BaScZn2Ge2 (P-3m1)

BaScZn2Ge2 was built from BaCaZn2Ge2 (P-3m1) by replacing Ca by Sc.

Method
Our DFT code relaxed the cell in r2SCAN, with our DFT code's soft PAW datasets, plane waves to 500 eV, Gaussian smearing of 0.1 eV. A copy was also relaxed with PBEsol (our DFT code).

Computing times, on virtual CPUs of a shared AMD EPYC server
Method | k-points | One run
r2SCAN (our DFT code) | 11×11×5 | 43 s on 1 CPU
PBEsol (our DFT code) | 11×11×5 | 38 s on 1 CPU
rSCAN (VASP) | 11×11×5 | not given
HSE06 (our DFT code) | 9×9×4 | 37 s on 6 CPUs
One run is the wall time to compute the 6-atom cell from scratch, at fixed geometry with those k-points, plus any analysis of its bands, orbitals and charges, which differs between methods.

The plasma energy is the unscreened one, from the bands' slopes on the Fermi surface, which was sampled on a fine grid of its own, and not on the k-mesh. It is not the plasmon's energy, which is shifted by transitions between bands. Among metals that have been measured, Drude fits to optical data mostly come within 10% of such values for simple and noble metals. They are up to about 40% lower for transition metals and their compounds, and lower still for strongly correlated ones. The mean over directions is a root mean square, and can be far from the value in any one direction: here the values in the basal plane and along c differ by a factor of up to 1.6. The resistivity is only the part that phonons cause in a perfect, ordered crystal, by the Boltzmann equation with harmonic phonons and no thermal expansion. In tests, half of 74 compounds measured 1.1 to 2 times r2SCAN's value, or 1.2 to 2.1 times PBEsol's, in part from their defects. A quarter measured more, carbides often several times as much, and a few about a third less than was computed. With a mean free path under about 3 nm a real metal's resistivity begins to saturate. That is left out, and may be why PBEsol puts titanium's and vanadium's about 25% high. Vanadium's is 60% high in r2SCAN, which makes its coupling too strong. The mean over directions is the inverse of the mean conductivity, and is near a polycrystal's value.

Structure
The crystal is trigonal (P-3m1). Its primitive cell in extended XYZ format, in Å:
6
Lattice="4.3032 0 0 -2.1516 3.7267 0 0 0 8.2634" pbc="T T T"
Sc 0 0 4.132
Zn 0 2.484 2.734
Zn 2.152 1.242 5.53
Ge 0 2.484 5.892
Ge 2.152 1.242 2.372
Ba 0 0 0

Properties
Formation energy (eV/atom): r2SCAN gives −0.573, PBEsol gives −0.546
Volume per atom (Å³): r2SCAN gives 22.09, PBEsol gives 21.28
Resistivity from phonons at 300 K (mean over directions), in μΩ cm: r2SCAN gives 84.3, PBEsol gives 38.7
Drude plasma energy (mean over directions), in eV: r2SCAN gives 3.25, PBEsol gives 3.57

It has no band gap in r2SCAN. It has none in HSE06 either.

Stability
At 0 K, r2SCAN finds no imaginary vibration in a supercell of 192 atoms.